Monoclinic Mg8Pt4Pd2ZnCu from first principles

This crystal was built from Mg4Pt2PdAg (R-3m) by replacing Ag by In, then replacing 50% of the In by Zn in an ordered pattern, then replacing In by Cu.

Method
Structure relaxed by r2SCAN in a DFT program. Relaxed separately: the hybrid HSE06, PBEsol and the machine-learned potential PET-MAD-S 1.6.

Computing times, on virtual CPUs of a shared AMD EPYC server
Method | k-points | One run
r2SCAN | 7×5×5 | 95 s on 2 CPUs
PBEsol | 7×5×5 | 84 s on 1 CPU
HSE12s | 7×5×5 | 1.9 min on 12 CPUs
HSE06 | 7×5×5 | 2.3 min on 12 CPUs
PET-MAD-S 1.6 | n/a | under 1 s on 1 CPU
One run is the wall time to compute the 16-atom cell from scratch, at fixed geometry with those k-points, plus any analysis of its bands, orbitals and charges, which differs between methods.

HSE06 tends to make a metal's bands too wide and its moments too large, so a GGA is often nearer to measurement. The density of states is a broadened average over interpolated bands, and can be 20% or more from the value at the Fermi level itself.

Properties
Formation energy (eV/atom): r2SCAN gives −0.683, HSE06 gives −0.753, PBEsol gives −0.622, PET-MAD-S 1.6 gives −0.699
Volume per atom (Å³): r2SCAN gives 15.65, HSE06 gives 15.84, PBEsol gives 15.52, PET-MAD-S 1.6 gives 15.63
Bulk modulus (GPa): PET-MAD-S 1.6 gives 95
Density of states within 0.4 eV of E_F (states/eV per atom): r2SCAN gives 0.33, HSE06 gives 0.30, PBEsol gives 0.34

It has no band gap in r2SCAN. It has none in HSE12s or HSE06 either.

Stability
At 0 K, PET-MAD-S 1.6 finds no imaginary vibration in a supercell of 32 atoms.

Structure
The crystal is monoclinic, P2/m (No. 10), with a = 7.749 Å, b = 4.430 Å, c = 7.761 Å, β = 110.0°. Its sites are Mg 2m (0.129, 0, 0.372), 2n (0.620, 1/2, 0.372), 2n (0.872, 1/2, 0.119), 2m (0.376, 0, 0.124); Pd 1a (0, 0, 0), 1e (1/2, 1/2, 0); Zn 1f (0, 1/2, 1/2); Cu 1g (1/2, 0, 1/2); Pt 2m (0.246, 0, 0.744), 2n (0.251, 1/2, 0.255).